Relaxed structures: CuAl2O4

Hydrostatic pressure was applied to CuAl2O4. The atoms and the lattice relaxed at each pressure.

CuAl2O4 (Fd-3m), at 3 GPa, spin-polarized, relaxed in r2SCAN (VASP):
{"group": "Fd-3m", "origin": 2, "cell": {"a": 8.034}, "sites": [["Al", "16c", 0, 0, 0], ["Cu", "8b", 0.125, 0.125, 0.625], ["O", "32e", 0.0144, 0.0144, 0.2356]]}

CuAl2O4 (Fd-3m), at 3 GPa, spin-polarized, relaxed in PBEsol (VASP):
{"group": "Fd-3m", "origin": 2, "cell": {"a": 8.044}, "sites": [["Al", "16c", 0, 0, 0], ["Cu", "8b", 0.125, 0.125, 0.625], ["O", "32e", 0.014, 0.014, 0.236]]}

CuAl2O4 (Fd-3m), at 6 GPa, spin-polarized, relaxed in r2SCAN (VASP):
{"group": "Fd-3m", "origin": 2, "cell": {"a": 7.999}, "sites": [["Al", "16c", 0, 0, 0], ["Cu", "8b", 0.125, 0.125, 0.625], ["O", "32e", 0.0142, 0.0142, 0.2358]]}

CuAl2O4 (Fd-3m), at 6 GPa, spin-polarized, relaxed in PBEsol (VASP):
{"group": "Fd-3m", "origin": 2, "cell": {"a": 8.008}, "sites": [["Al", "16c", 0, 0, 0], ["Cu", "8b", 0.125, 0.125, 0.625], ["O", "32e", 0.0139, 0.0139, 0.2361]]}

CuAl2O4 (Fd-3m), at 9 GPa, spin-polarized, relaxed in r2SCAN (VASP):
{"group": "Fd-3m", "origin": 2, "cell": {"a": 7.966}, "sites": [["Al", "16c", 0, 0, 0], ["Cu", "8b", 0.125, 0.125, 0.625], ["O", "32e", 0.0141, 0.0141, 0.2359]]}

CuAl2O4 (Fd-3m), at 9 GPa, spin-polarized, relaxed in PBEsol (VASP):
{"group": "Fd-3m", "origin": 2, "cell": {"a": 7.973}, "sites": [["Al", "16d", 0, 0, 0.5], ["Cu", "8a", 0.125, 0.125, 0.125], ["O", "32e", 0.0138, 0.0138, 0.7362]]}
